Relaxed structures: V8Mo

Films of V8Mo with (100) faces were cut to different thicknesses. Each has the bulk's composition, and bare surfaces. The in-plane lattice was held at the bulk's, and all atoms relaxed.

The (100) surface of V8Mo (I4/mmm), 4.5 Å film, relaxed in r2SCAN:
9
Lattice="9.0095 0 0 0 2.9925 0 0 0 16.01" pbc="T T F"
V 0 0 6.712
V 2.947 0 6.702
V 6.062 0 6.702
V 1.479 1.496 8.005
Mo 4.505 1.496 8.005
V 7.531 1.496 8.005
V 0 0 9.298
V 2.947 0 9.308
V 6.062 0 9.308

The (100) surface of V8Mo (I4/mmm), 4.5 Å film, relaxed in PBEsol:
9
Lattice="8.9374 0 0 0 2.9713 0 0 0 16.01" pbc="T T F"
V 0 0 6.712
V 2.922 0 6.7
V 6.015 0 6.7
V 1.467 1.486 8.005
Mo 4.469 1.486 8.005
V 7.471 1.486 8.005
V 0 0 9.298
V 2.922 0 9.31
V 6.015 0 9.31

The (100) surface of V8Mo (I4/mmm), 8.9 Å film, relaxed in r2SCAN:
18
Lattice="9.0095 0 0 0 2.9925 0 0 0 20.4787" pbc="T T F"
V 0 0 6.664
V 2.897 0 6.657
V 6.113 0 6.657
Mo 4.505 1.496 7.946
V 1.48 1.496 7.991
V 7.53 1.496 7.991
V 0 0 9.456
V 3.008 0 9.473
V 6.002 0 9.473
V 1.497 1.496 11.005
V 4.505 1.496 11.022
V 7.513 1.496 11.005
Mo 0 0 12.533
V 3.025 0 12.487
V 5.984 0 12.487
V 1.608 1.496 13.822
V 4.505 1.496 13.815
V 7.402 1.496 13.822

The (100) surface of V8Mo (I4/mmm), 8.9 Å film, relaxed in PBEsol:
18
Lattice="8.9374 0 0 0 2.9713 0 0 0 20.4787" pbc="T T F"
V 0 0 6.676
V 2.863 0 6.67
V 6.075 0 6.67
V 1.464 1.486 8.013
Mo 4.469 1.486 7.958
V 7.473 1.486 8.013
V 0 0 9.467
V 2.981 0 9.476
V 5.956 0 9.476
V 1.488 1.486 11.003
V 4.469 1.486 11.012
V 7.45 1.486 11.003
Mo 0 0 12.521
V 3.004 0 12.466
V 5.933 0 12.466
V 1.606 1.486 13.809
V 4.469 1.486 13.803
V 7.331 1.486 13.809

The (100) surface of V8Mo (I4/mmm), 17.9 Å film, relaxed in r2SCAN:
36
Lattice="9.0095 0 0 0 2.9925 0 0 0 29.416" pbc="T T F"
V 0 0 6.622
V 2.906 0 6.622
V 6.104 0 6.622
V 1.481 1.496 7.939
Mo 4.505 1.496 7.905
V 7.529 1.496 7.939
V 0 0 9.411
V 3.001 0 9.445
V 6.009 0 9.445
V 1.513 1.496 10.96
V 4.505 1.496 10.976
V 7.497 1.496 10.96
V 3.044 0 12.432
V 5.966 0 12.432
Mo 0 0 12.464
V 4.505 1.496 13.892
V 1.516 1.496 13.973
V 7.494 1.496 13.973
V 2.989 0 15.443
V 6.02 0 15.443
V 0 0 15.524
V 1.461 1.496 16.984
Mo 4.505 1.496 16.952
V 7.549 1.496 16.984
V 0 0 18.441
V 2.992 0 18.456
V 6.017 0 18.456
V 1.504 1.496 19.971
V 4.505 1.496 20.005
V 7.506 1.496 19.971
Mo 0 0 21.511
V 3.024 0 21.477
V 5.985 0 21.477
V 1.599 1.496 22.794
V 4.505 1.496 22.794
V 7.41 1.496 22.794

The (100) surface of V8Mo (I4/mmm), 17.9 Å film, relaxed in PBEsol:
36
Lattice="8.9374 0 0 0 2.9713 0 0 0 29.416" pbc="T T F"
V 0 0 6.675
V 2.868 0 6.678
V 6.069 0 6.678
V 1.467 1.486 8
Mo 4.469 1.486 7.959
V 7.471 1.486 8
V 0 0 9.46
V 2.977 0 9.488
V 5.961 0 9.488
V 1.504 1.486 10.991
V 4.469 1.486 11.008
V 7.433 1.486 10.991
Mo 0 0 12.481
V 3.014 0 12.451
V 5.923 0 12.451
V 4.469 1.486 13.906
V 1.505 1.486 13.98
V 7.433 1.486 13.98
V 2.964 0 15.436
V 5.973 0 15.436
V 0 0 15.51
Mo 4.469 1.486 16.935
V 1.454 1.486 16.965
V 7.483 1.486 16.965
V 0 0 18.408
V 2.964 0 18.425
V 5.973 0 18.425
V 1.492 1.486 19.928
V 7.445 1.486 19.928
V 4.469 1.486 19.956
V 3.002 0 21.416
V 5.935 0 21.416
Mo 0 0 21.457
V 1.601 1.486 22.738
V 4.469 1.486 22.741
V 7.337 1.486 22.738
